Relaxed structures: BaCo2P2O8

One point defect at a time was put into BaCo2P2O8: O vacancy (4-fold site); Co vacancy; P-on-Co antisite. The perfect cell has 52 atoms. Its lattice was held, and the atoms relaxed.

BaCo2P2O8 (R-3), spin-polarized, relaxed in r2SCAN:
{"group": "R-3", "cell": {"a": 4.834, "c": 23.377}, "sites": [["Ba", "3a", 0, 0, 0], ["Co", "6c", 0, 0, 0.1685], ["O", "6c", 0, 0, 0.3609], ["O", "18f", 0.0089, 0.7008, 0.5524], ["P", "6c", 0, 0, 0.4257]]}

BaCo2P2O8 (R-3), spin-polarized, relaxed in PBEsol:
{"group": "R-3", "cell": {"a": 4.755, "c": 23.633}, "sites": [["Ba", "3a", 0, 0, 0], ["Co", "6c", 0, 0, 0.1682], ["O", "6c", 0, 0, 0.3611], ["O", "18f", 0.0077, 0.3144, 0.5529], ["P", "6c", 0, 0, 0.4257]]}

A neutral O vacancy (4-fold site) in BaCo2P2O8 (R-3), 52-atom cell, spin-polarized, relaxed in PBEsol:
{"group": "R3", "cell": {"a": 9.51, "c": 23.633}, "sites": [["Ba", "3a", 0, 0, 0.9997], ["Ba", "9b", 0.0089, 0.4998, 0.9992], ["Co", "3a", 0, 0, 0.1667], ["Co", "3a", 0, 0, 0.8324], ["Co", "9b", 0.0023, 0.4915, 0.1689], ["Co", "9b", 0.1579, 0.3341, 0.1653], ["O", "3a", 0, 0, 0.3626], ["O", "9b", 0.0038, 0.8468, 0.4486], ["O", "9b", 0.0046, 0.3495, 0.4447], ["O", "9b", 0.006, 0.8274, 0.7817], ["O", "9b", 0.0102, 0.5104, 0.3603], ["O", "9b", 0.0107, 0.6731, 0.8844], ["O", "9b", 0.016, 0.1766, 0.887], ["O", "9b", 0.159, 0.0048, 0.5548], ["O", "9b", 0.1618, 0.8275, 0.9718], ["O", "9b", 0.166, 0.4868, 0.8863], ["O", "9b", 0.168, 0.6781, 0.7788], ["P", "3a", 0, 0, 0.4276], ["P", "3a", 0, 0, 0.5809], ["P", "9b", 0.0031, 0.506, 0.425], ["P", "9b", 0.162, 0.8284, 0.9071]]}

A neutral Co vacancy in BaCo2P2O8 (R-3), 52-atom cell, spin-polarized, relaxed in r2SCAN:
51
Lattice="-4.8339 8.3725 0 -4.8339 -8.3725 0 0 5.5817 7.7924" pbc="T T T"
Ba -7.246 4.196 0.075
Ba -2.433 4.194 0.073
Ba -4.838 8.363 0.073
O -2.523 -1.38 0.644
O -7.196 -1.31 0.643
O -4.799 2.7 0.644
O -4.84 -5.58 0.727
P -4.839 -5.579 2.238
P -7.213 -1.416 2.155
P -2.422 -1.343 2.156
P -4.881 2.768 2.156
O -5.705 3.989 2.575
O -3.024 5.632 2.573
O -5.787 7.134 2.574
O -5.614 -4.319 2.741
O -3.092 -2.645 2.722
O -5.735 -1.357 2.688
O -8.006 -0.185 2.72
O -3.213 -0.092 2.688
O -5.569 1.459 2.689
O -0.708 1.493 2.743
O -8.195 2.836 2.741
O -3.418 2.839 2.721
Co -4.823 -2.783 3.842
Co -7.262 1.382 3.842
Co -2.435 1.411 3.843
Co -4.839 0.002 3.926
Co -7.08 4.297 3.962
Co -2.603 4.287 3.961
Co -4.832 8.171 3.96
O -3.94 -1.411 5.094
O -6.513 -0.069 5.092
O -4.064 1.488 5.093
O -6.285 2.757 5.076
O -1.486 2.786 5.062
O -8.939 4.08 5.063
O -1.669 5.746 5.076
O -6.563 8.249 5.075
O -4.092 9.887 5.063
O -4.078 4.027 5.232
O -6.569 5.704 5.234
O -3.871 7.023 5.229
P -4.824 2.75 5.64
P -7.301 6.989 5.641
P -2.392 7.015 5.64
P -4.839 11.166 5.567
O -4.892 2.66 7.15
O -2.283 7.002 7.149
O -4.84 11.166 7.083
O -7.345 7.093 7.15
Ba -4.839 5.584 7.602

A neutral Co vacancy in BaCo2P2O8 (R-3), 52-atom cell, spin-polarized, relaxed in PBEsol:
51
Lattice="-4.7551 8.2361 0 -4.7551 -8.2361 0 0 5.4908 7.8777" pbc="T T T"
Ba -7.129 4.132 0.088
Ba -2.397 4.124 0.088
Ba -4.755 8.226 0.086
O -4.761 -5.488 0.732
O -2.471 -1.368 0.658
O -7.091 -1.294 0.658
O -4.719 2.67 0.658
P -7.104 -1.413 2.18
P -2.361 -1.319 2.18
P -4.815 2.741 2.181
P -4.761 -5.488 2.252
O -5.638 3.963 2.595
O -2.995 5.499 2.596
O -5.647 7.02 2.595
O -3.059 -2.617 2.746
O -5.62 -1.343 2.708
O -7.88 -0.159 2.746
O -3.164 -0.069 2.708
O -5.496 1.421 2.71
O -3.341 2.786 2.746
O -5.52 -4.223 2.764
O -0.721 1.459 2.764
O -8.041 2.774 2.763
Co -4.736 -2.719 3.911
Co -7.132 1.344 3.911
Co -2.415 1.385 3.911
Co -4.759 0.002 3.954
Co -2.476 4.149 3.984
Co -7.067 4.187 3.983
Co -4.737 8.145 3.983
O -6.208 2.727 5.112
O -1.641 5.623 5.111
O -6.432 8.13 5.109
O -3.892 -1.377 5.167
O -6.39 -0.059 5.164
O -4 1.444 5.166
O -1.486 2.719 5.163
O -8.802 4.045 5.163
O -3.995 9.718 5.163
O -3.981 3.993 5.273
O -6.449 5.568 5.272
O -3.851 6.919 5.272
P -4.744 2.731 5.691
P -7.16 6.86 5.69
P -2.376 6.889 5.689
P -4.761 10.985 5.672
O -4.832 2.648 7.211
O -2.26 6.855 7.21
O -7.187 6.979 7.21
O -4.761 10.984 7.195
Ba -4.76 5.493 7.654

A neutral P-on-Co antisite in BaCo2P2O8 (R-3), 52-atom cell, spin-polarized, relaxed in r2SCAN:
{"group": "R3", "cell": {"a": 9.668, "c": 23.377}, "sites": [["Ba", "3a", 0, 0, 0.0119], ["Ba", "9b", 0.1684, 0.8265, 0.3362], ["Co", "3a", 0, 0, 0.8329], ["Co", "9b", 0.1652, 0.824, 0.5001], ["Co", "9b", 0.169, 0.343, 0.1584], ["O", "3a", 0, 0, 0.3555], ["O", "3a", 0, 0, 0.6349], ["O", "9b", 0.006, 0.1755, 0.7793], ["O", "9b", 0.0066, 0.4908, 0.6427], ["O", "9b", 0.0145, 0.5119, 0.3589], ["O", "9b", 0.0148, 0.3431, 0.8855], ["O", "9b", 0.0178, 0.1599, 0.4423], ["O", "9b", 0.0247, 0.8312, 0.8871], ["O", "9b", 0.0261, 0.6903, 0.7823], ["O", "9b", 0.1485, 0.4766, 0.7731], ["O", "9b", 0.1556, 0.149, 0.5483], ["O", "9b", 0.1632, 0.1448, 0.2299], ["P", "3a", 0, 0, 0.195], ["P", "3a", 0, 0, 0.4203], ["P", "3a", 0, 0, 0.5702], ["P", "9b", 0.0021, 0.4885, 0.5787], ["P", "9b", 0.0052, 0.4957, 0.4237]]}

A neutral P-on-Co antisite in BaCo2P2O8 (R-3), 52-atom cell, spin-polarized, relaxed in PBEsol:
{"group": "R3", "cell": {"a": 9.51, "c": 23.633}, "sites": [["Ba", "3a", 0, 0, 0.4872], ["Ba", "9b", 0.0058, 0.5069, 0.497], ["Co", "3a", 0, 0, 0.668], ["Co", "9b", 0.008, 0.5064, 0.6722], ["Co", "9b", 0.1603, 0.8219, 0.6672], ["O", "3a", 0, 0, 0.1435], ["O", "3a", 0, 0, 0.8624], ["O", "9b", 0.0031, 0.3283, 0.2819], ["O", "9b", 0.0046, 0.1854, 0.3919], ["O", "9b", 0.0075, 0.8481, 0.948], ["O", "9b", 0.017, 0.851, 0.273], ["O", "9b", 0.0195, 0.685, 0.3865], ["O", "9b", 0.1596, 0.0102, 0.0573], ["O", "9b", 0.1599, 0.3415, 0.1926], ["O", "9b", 0.1627, 0.4936, 0.3864], ["O", "9b", 0.1664, 0.6865, 0.2813], ["O", "9b", 0.1724, 0.8255, 0.4736], ["P", "3a", 0, 0, 0.0788], ["P", "3a", 0, 0, 0.3102], ["P", "3a", 0, 0, 0.9267], ["P", "9b", 0.1572, 0.3387, 0.2565], ["P", "9b", 0.1619, 0.3389, 0.409]]}
